Relaxed structures: H2ZnSiO4

In H2ZnSiO4, one Si atom in 4 was replaced by Al or Sb. All runs used one cell of 32 atoms, in which the atoms and the lattice relaxed.

Al substituting for Si in H2ZnSiO4 (Pm), 1 in 4, spin-polarized, relaxed in PBEsol (GPAW):
32
Lattice="-4.1723 0 4.7451 4.4618 0 5.0047 -4.317 5.6493 -0.1298" pbc="T T T"
O -4.22 5.533 1.73
H -5.175 5.566 2.217
Si -3.159 1.412 2.336
H -0.858 2.908 2.346
Si -3.131 4.158 2.285
O -2.121 0.019 2.937
O -2.121 2.806 2.937
O -2.081 5.542 2.925
O -4.068 1.412 3.906
O -3.996 4.222 3.918
O 0.321 4.252 4.048
O 0.288 1.412 4.125
H -3.206 4.236 4.639
Zn -5.267 2.819 4.703
Zn -5.28 5.637 4.699
H -2.993 1.412 4.832
H 1.079 1.412 4.83
Zn -0.963 2.837 4.829
Zn 3.367 0.006 4.962
O -2.183 1.412 5.537
O -6.457 4.217 5.475
O -2.14 4.257 5.605
O 2.202 1.412 5.769
O -4.075 2.941 6.605
O 0.283 0.018 6.729
O 0.283 2.806 6.729
Al -3.017 1.412 7.208
Si -2.986 4.316 7.16
H -5.297 5.578 7.183
H -0.98 2.895 7.313
O -1.936 2.932 7.8
H -3.062 4.238 9.514

Sb substituting for Si in H2ZnSiO4 (Pm), 1 in 4, spin-polarized, relaxed in PBEsol (GPAW):
32
Lattice="-4.2005 0 4.8011 4.5536 0 5.1194 -4.377 5.8633 -0.1592" pbc="T T T"
O -4.295 5.54 1.708
H -5.21 5.645 2.208
Si -3.104 4.288 2.34
Si -3.091 1.466 2.358
H -0.833 3.15 2.367
O -2.127 0.041 2.982
O -2.127 2.891 2.982
O -2.048 5.626 3.003
O -4.093 1.466 3.933
O -4.041 4.365 3.952
O 0.336 4.43 4.111
O 0.207 1.466 4.41
H -3.332 1.466 4.642
Zn -5.419 2.95 4.724
H -3.312 4.4 4.692
Zn -5.462 5.792 4.681
Zn -1.085 3.003 4.84
H 1.065 4.395 4.851
Zn -1.041 5.845 4.883
H 1.034 1.466 5.074
O -2.132 1.466 5.555
O -6.527 4.363 5.58
O -2.15 4.432 5.739
O 2.267 1.466 5.918
O -4.118 3.255 6.668
O 0.378 0.056 6.903
O 0.378 2.875 6.903
H -4.947 5.815 7.191
Sb -2.966 1.466 7.337
Si -2.928 4.507 7.3
H -0.57 2.98 7.351
O -1.871 3.169 7.964
